Ca2AgN (Cmcm)

The starting structure is a calculated one from the Open Quantum Materials Database.

Method
The geometry is from r2SCAN (our DFT code, 500 eV cutoff) under symmetry constraints. Values from PBEsol (our DFT code), the machine-learned potential PET-OMAD-S and r2SCAN+D3(BJ) (our DFT code) follow a separate relaxation.

Computing times, on virtual CPUs of a shared AMD EPYC server
Method | k-points | One run
r2SCAN (our DFT code) | 7×5×7 | 52 s on 1 CPU
r2SCAN (VASP) | 7×5×7 | not given
PBEsol (our DFT code) | 7×5×7 | 36 s on 1 CPU
r2SCAN+D3(BJ) (our DFT code) | 7×5×7 | 73 s on 1 CPU
HSE06 (our DFT code) | 4×3×4 | 48 s on 1 CPU
HSE12+SOC (our DFT code) | 4×3×4 | 2 min on 4 CPUs
PET-OMAD-S | n/a | under 1 s on 1 CPU
One run is the wall time to compute the 8-atom cell from scratch, at fixed geometry with those k-points, plus any analysis of its bands, orbitals and charges, which differs between methods. Semilocal runs correct the energies, forces and stresses of HSE06 (our DFT code) and HSE12+SOC (our DFT code) for a coarse k-mesh, and a single run's time leaves them out.

Structure
The crystal is orthorhombic (Cmcm). Its primitive cell in POSCAR format:
Ca2AgN
1.0
-3.5658 0 0
0 0 -4.9143
-1.7829 -9.2068 0
N Ca Ag
2 4 2
Direct
0.6937 0.25 0.6127
0.3063 0.75 0.3873
0.1075 0.25 0.785
0.8925 0.75 0.215
0.283 0.25 0.4339
0.717 0.75 0.5661
0.4629 0.25 0.0742
0.5371 0.75 0.9258

Properties
Property | r2SCAN | PBEsol | PET-OMAD-S | r2SCAN+D3(BJ)
Formation energy (eV/atom) | −0.709 | −0.660 | −0.666 | −0.744
Volume per atom (Å³) | 20.17 | 19.61 | 19.64 | 19.70
Bulk modulus (GPa) | n/a | 57 | 51 | n/a
Shear modulus (GPa) | n/a | 35 | 31 | n/a
Debye temperature from elasticity (K) | n/a | 350 | 330 | n/a
Highest TO phonon at Γ (cm⁻¹) | n/a | 458 | 459 | n/a

It has no band gap in r2SCAN. It has none in HSE06 or HSE12+SOC either.

Stability
At 0 K, PBEsol finds no imaginary vibration at the zone centre, though PET-OMAD-S finds it unstable, with imaginary vibration in a supercell of 64 atoms (down to 36i cm⁻¹).